Computed properties of Pt5Cu7 (C2/m)

The starting structure is a calculated one from the Alexandria database (agm003209529).

How was it computed?
r2SCAN: meta-GGA DFT (our DFT code), gave the structure
HSE06: hybrid DFT (our DFT code), at the r2SCAN geometry
PBEsol: plane-wave DFT (our DFT code), relaxed for itself
PET-OMat-S: machine-learned potential, relaxed for itself

Computing times, on virtual CPUs of a shared AMD EPYC server
Method | k-points | One run
r2SCAN (our DFT code) | 5×5×7 | 94 s on 1 CPU
r2SCAN (VASP) | 5×5×7 | not given
PBEsol (our DFT code) | 5×5×7 | 65 s on 1 CPU
r2SCAN+SOC (our DFT code) | 5×5×7 | 66 s on 4 CPUs
HSE06 (our DFT code) | 5×5×7 | 79 s on 8 CPUs
PET-OMat-S | n/a | under 1 s on 1 CPU
One run is the wall time to compute the 12-atom cell from scratch, at fixed geometry with those k-points, plus any analysis of its bands, orbitals and charges, which differs between methods.

HSE06 tends to make a metal's bands too wide and its moments too large, so a GGA is often nearer to measurement. The density of states is a broadened average over interpolated bands, and can be 20% or more from the value at the Fermi level itself.

What does the calculation predict?
Property | r2SCAN | HSE06 | PBEsol | PET-OMat-S
Formation energy (eV/atom) | −0.140 | n/a | −0.106 | −0.125
Volume per atom (Å³) | 13.25 | n/a | 13.05 | 13.57
Bulk modulus (GPa) | n/a | n/a | 214 | 180
Density of states within 0.4 eV of E_F (states/eV per atom) | 0.61 | 0.36 | 0.69 | n/a
Shear modulus (GPa) | n/a | n/a | 64 | 53
Debye temperature from elasticity (K) | n/a | n/a | 294 | 270
Highest phonon at Γ (cm⁻¹) | n/a | n/a | 234 | 220

It has no band gap in r2SCAN, and the states at the Fermi level are mainly Pt d and Cu d. It has none in HSE06 either.

What is known of its stability?
At 0 K, PBEsol finds no imaginary vibration at the zone centre.

Where are the atoms?
data_Pt5Cu7
_symmetry_space_group_name_H-M 'C2/m'
_symmetry_Int_Tables_number 12
_cell_length_a 8.838
_cell_length_b 8.136
_cell_length_c 4.508
_cell_angle_alpha 90
_cell_angle_beta 101.1
_cell_angle_gamma 90
loop_
_atom_site_label
_atom_site_fract_x
_atom_site_fract_y
_atom_site_fract_z
Cu1 0 0.5 0.5
Cu2 0 0.1704 0.5
Cu3 0.251 0.1695 0.2486
Pt1 0 0 0
Pt2 0 0.333 0
Pt3 0.2465 0 0.7311